Relaxed structures: LaCrC2

Hydrostatic pressure was applied to LaCrC2. The atoms and the lattice relaxed at each pressure.

LaCrC2 (Amm2), spin-polarized, relaxed in LDA (GPAW):
{"group": "Amm2", "cell": {"a": 4.058, "b": 4.606, "c": 5.899}, "sites": [["C", "4e", 0.5, 0.1551, 0.2693], ["Cr", "2b", 0.5, 0, 0.5897], ["La", "2a", 0, 0, 0]]}

LaCrC2 (Amm2), at 2 GPa, spin-polarized, relaxed in PBEsol (VASP):
{"group": "Amm2", "cell": {"a": 4.053, "b": 4.634, "c": 5.935}, "sites": [["C", "4e", 0.5, 0.1553, 0.2694], ["Cr", "2b", 0.5, 0, 0.5894], ["La", "2a", 0, 0, 0]]}

LaCrC2 (Amm2), at 2 GPa, spin-polarized, relaxed in OFR2 (VASP):
{"group": "Amm2", "cell": {"a": 4.051, "b": 4.67, "c": 6.014}, "sites": [["C", "4e", 0.5, 0.1555, 0.2708], ["Cr", "2b", 0.5, 0, 0.5889], ["La", "2a", 0, 0, 0.9978]]}

LaCrC2 (Amm2), at 4 GPa, spin-polarized, relaxed in PBEsol (VASP):
{"group": "Amm2", "cell": {"a": 4.024, "b": 4.62, "c": 5.917}, "sites": [["C", "4e", 0.5, 0.1557, 0.2697], ["Cr", "2b", 0.5, 0, 0.5893], ["La", "2a", 0, 0, 0.9996]]}

LaCrC2 (Amm2), at 4 GPa, spin-polarized, relaxed in OFR2 (VASP):
{"group": "Amm2", "cell": {"a": 4.024, "b": 4.655, "c": 5.994}, "sites": [["C", "4e", 0.5, 0.1559, 0.2708], ["Cr", "2b", 0.5, 0, 0.5888], ["La", "2a", 0, 0, 0.998]]}

LaCrC2 (Amm2), at 8 GPa, spin-polarized, relaxed in PBEsol (VASP):
{"group": "Amm2", "cell": {"a": 3.968, "b": 4.595, "c": 5.887}, "sites": [["C", "4e", 0.5, 0.1563, 0.2702], ["Cr", "2b", 0.5, 0, 0.5892], ["La", "2a", 0, 0, 0.9988]]}

LaCrC2 (Amm2), at 8 GPa, spin-polarized, relaxed in LDA (GPAW):
{"group": "Amm2", "cell": {"a": 3.945, "b": 4.554, "c": 5.844}, "sites": [["C", "4e", 0.5, 0.1565, 0.2705], ["Cr", "2b", 0.5, 0, 0.5896], ["La", "2a", 0, 0, 0.9977]]}

LaCrC2 (Amm2), at 8 GPa, spin-polarized, relaxed in OFR2 (VASP):
{"group": "Amm2", "cell": {"a": 3.972, "b": 4.628, "c": 5.959}, "sites": [["C", "4e", 0.5, 0.1566, 0.2712], ["Cr", "2b", 0.5, 0, 0.5888], ["La", "2a", 0, 0, 0.9972]]}
